Relaxed structures: WMo2CrN4

Biaxial strain was applied to WMo2CrN4 in the (0001) plane. Positive strain is tensile. The atoms and the rest of the lattice relaxed, so that the only stress is the imposed one.

WMo2CrN4 (P3m1), -0.5% biaxial strain in the (0001) plane, relaxed in PBE (GPAW) (doubtful):
{"group": "P3m1", "cell": {"a": 2.827, "c": 11.126}, "sites": [["Cr", "1a", 0, 0, 0.0034], ["Mo", "1a", 0, 0, 0.2412], ["Mo", "1a", 0, 0, 0.4981], ["N", "1b", "1/3", "2/3", 0.115], ["N", "1b", "1/3", "2/3", 0.3664], ["N", "1c", "2/3", "1/3", 0.636], ["N", "1c", "2/3", "1/3", 0.881], ["W", "1a", 0, 0, 0.759]]}

WMo2CrN4 (P3m1), -1% biaxial strain in the (0001) plane, relaxed in PBE (GPAW) (doubtful):
{"group": "P3m1", "cell": {"a": 2.813, "c": 11.157}, "sites": [["Cr", "1a", 0, 0, 0.0034], ["Mo", "1a", 0, 0, 0.2412], ["Mo", "1a", 0, 0, 0.4982], ["N", "1b", "1/3", "2/3", 0.1149], ["N", "1b", "1/3", "2/3", 0.3663], ["N", "1c", "2/3", "1/3", 0.6359], ["N", "1c", "2/3", "1/3", 0.881], ["W", "1a", 0, 0, 0.759]]}

WMo2CrN4 (P3m1), -1.5% biaxial strain in the (0001) plane, relaxed in PBE (GPAW) (doubtful):
{"group": "P3m1", "cell": {"a": 2.798, "c": 11.186}, "sites": [["Cr", "1a", 0, 0, 0.0034], ["Mo", "1a", 0, 0, 0.2412], ["Mo", "1a", 0, 0, 0.4982], ["N", "1b", "1/3", "2/3", 0.1149], ["N", "1b", "1/3", "2/3", 0.3663], ["N", "1c", "2/3", "1/3", 0.6358], ["N", "1c", "2/3", "1/3", 0.8811], ["W", "1a", 0, 0, 0.759]]}

WMo2CrN4 (P3m1), -1.5% biaxial strain in the (0001) plane, other dimensions held, relaxed in PBE (GPAW) (doubtful):
{"group": "P3m1", "cell": {"a": 2.798, "c": 11.096}, "sites": [["Cr", "1a", 0, 0, 0.0031], ["Mo", "1a", 0, 0, 0.2411], ["Mo", "1a", 0, 0, 0.4982], ["N", "1b", "1/3", "2/3", 0.1149], ["N", "1b", "1/3", "2/3", 0.3664], ["N", "1c", "2/3", "1/3", 0.6355], ["N", "1c", "2/3", "1/3", 0.8817], ["W", "1a", 0, 0, 0.7591]]}
